Orthorhombic Ba2Ca2ZnCd from first principles

Ba2Ca2ZnCd was modelled from BaCaZn (Cmcm) by replacing 50% of the Zn by Cd in an ordered pattern.

Method
We optimised the atoms and lattice with plane-wave PBEsol in GPAW, keeping the symmetry. For comparison we relaxed it with the machine-learned potential PET-OMat-S and r2SCAN (VASP).

Computing times, on virtual CPUs of a shared Intel Xeon server
Method | k-points | One run
PBEsol (GPAW) | 8×8×3 | 5.3 min on 6 CPUs
r2SCAN-L (VASP) | 8×8×3 | not given
r2SCAN (VASP) | 8×8×3 | not given
HSE06 (VASP) | 8×8×4 | not given
PET-OMat-S | n/a | under 1 s on 1 CPU
One run is the wall time to compute the 6-atom cell from scratch, at fixed geometry with those k-points, plus any analysis of its bands, orbitals and charges, which differs between methods. HSE06 (VASP) takes its exact exchange from every second k-point along each axis.

Structure
The crystal is orthorhombic, Amm2 (No. 38), with a = 4.574 Å, b = 4.341 Å, c = 23.125 Å. Its sites are Ca 2b (1/2, 0, 0.4316), 2a (0, 0, 0.5662); Cd 2b (1/2, 0, 0.0336); Zn 2a (0, 0, 0.9652); Ba 2b (1/2, 0, 0.1842), 2a (0, 0, 0.8193).

Properties
Method | Formation energy (eV/atom) | Volume per atom (Å³) | Bulk modulus (GPa)
PBEsol | −0.148 | 38.26 | n/a
PET-OMat-S | −0.177 | 40.83 | 15
r2SCAN | −0.172 | 41.16 | n/a

It has no band gap in PBEsol. It has none in HSE06 either. Local-orbital LDA in the program SIESTA disagrees on the volume per atom, giving 32.92 Å³.

Stability
At 0 K, PET-OMat-S finds no imaginary vibration in a supercell of 24 atoms.